Trigonal Ba2IrPtO6 from first principles

Ba2IrPtO6 was built from Ba2CoPtO6 (P-3m1) by replacing Co by Ir.

VASP relaxed the cell in r2SCAN, with PBE PAW potentials (O, Ba_sv_GW, Ir, Pt), a 520 eV cutoff, Gaussian smearing of 0.1 eV. That geometry also served for LDA+SOC (VASP). A copy was also relaxed with PBEsol (VASP) and the machine-learned potential SevenNet-l3i5.

Computing times, on virtual CPUs of a shared Intel Xeon server
Method | k-points | One run
r2SCAN (VASP) | 7×7×6 | not given
r2SCAN (GPAW) | 7×7×6 | 4.4 min on 6 CPUs
PBEsol (VASP) | 7×7×6 | not given
LDA+SOC (VASP) | 7×7×6 | not given
MS-PBEl (VASP) | 7×7×6 | not given
TPSS (VASP) | 7×7×6 | not given
SevenNet-l3i5 | n/a | under 1 s on 1 CPU
One run is the wall time to compute the 10-atom cell from scratch, at fixed geometry with those k-points, plus any analysis of its bands, orbitals and charges, which differs between methods.

A machine-learned potential finds that this structure, once disturbed, distorts and gains at least 45 meV per atom. The density of states is a broadened average over interpolated bands, and can be 20% or more from the value at the Fermi level itself. A review of the runs doubts the volume per atom and density of states from r2SCAN (VASP), LDA+SOC (VASP), MS-PBEl (VASP) and TPSS (VASP), as the cell's symmetry or starting geometry may have kept it from a lower structure.

Formation energy (eV/atom): r2SCAN gives −1.721, PBEsol gives −1.620
Volume per atom (Å³): r2SCAN gives 15.31, PBEsol gives 14.95, SevenNet-l3i5 gives 15.88
Density of states at E_F (states/eV per atom): r2SCAN gives 0.91, PBEsol gives 0.85, LDA+SOC gives 0.38

It has no band gap in r2SCAN, and the states at the Fermi level are mainly Ir d and O p. The hybrid HSE06 in the program VASP has no result, as it failed a test of convergence.

At 0 K, SevenNet-l3i5 finds it unstable, with imaginary vibration at the zone centre (down to 47i cm⁻¹).

The crystal is trigonal (P-3m1). Its primitive cell in POSCAR format:
Ba2IrPtO6
1.0
5.6579 0 0
-2.8289 4.8999 0
0 0 5.5222
O Ir Ba Pt
6 1 2 1
Direct
0.1526 0.8474 0.7478
0.8474 0.1526 0.2522
0.1526 0.3052 0.7478
0.8474 0.6948 0.2522
0.6948 0.8474 0.7478
0.3052 0.1526 0.2522
0 0 0
0.3333 0.6667 0.2579
0.6667 0.3333 0.7421
0 0 0.5